Relaxed structures: SrTiO3

One point defect at a time was put into SrTiO3: O vacancy; Ti vacancy; Sr vacancy. The perfect cell has 40 atoms. Its lattice was held, and the atoms relaxed.

A neutral O vacancy in SrTiO3 (Pm-3m), 40-atom cell, relaxed in PBE (VASP):
{"group": "P4/mmm", "cell": {"a": 7.882, "c": 7.882}, "sites": [["O", "1b", 0, 0, 0.5], ["O", "1c", 0.5, 0.5, 0], ["O", "1d", 0.5, 0.5, 0.5], ["O", "2e", 0, 0.5, 0.5], ["O", "2f", 0, 0.5, 0], ["O", "8s", 0, 0.2453, 0.237], ["O", "8t", 0.2498, 0.5, 0.251], ["Sr", "4j", 0.257, 0.257, 0], ["Sr", "4k", 0.2559, 0.2559, 0.5], ["Ti", "2g", 0, 0, 0.2605], ["Ti", "2h", 0.5, 0.5, 0.2507], ["Ti", "4i", 0, 0.5, 0.2468]]}

A neutral Ti vacancy in SrTiO3 (Pm-3m), 40-atom cell, spin-polarized, relaxed in PBE (VASP):
{"group": "Pm-3m", "cell": {"a": 7.882}, "sites": [["O", "6e", 0, 0, 0.2618], ["O", "6f", 0.2497, 0.5, 0.5], ["O", "12h", 0, 0.2515, 0.5], ["Sr", "8g", 0.2408, 0.2408, 0.2408], ["Ti", "1b", 0.5, 0.5, 0.5], ["Ti", "3c", 0, 0.5, 0.5], ["Ti", "3d", 0, 0, 0.5]]}

A neutral Sr vacancy in SrTiO3 (Pm-3m), 40-atom cell, spin-polarized, relaxed in PBE (VASP):
{"group": "Pm-3m", "cell": {"a": 7.882}, "sites": [["O", "12i", 0, 0.2568, 0.2568], ["O", "12j", 0.251, 0.251, 0.5], ["Sr", "1b", 0.5, 0.5, 0.5], ["Sr", "3c", 0, 0.5, 0.5], ["Sr", "3d", 0, 0, 0.5], ["Ti", "8g", 0.2467, 0.2467, 0.2467]]}
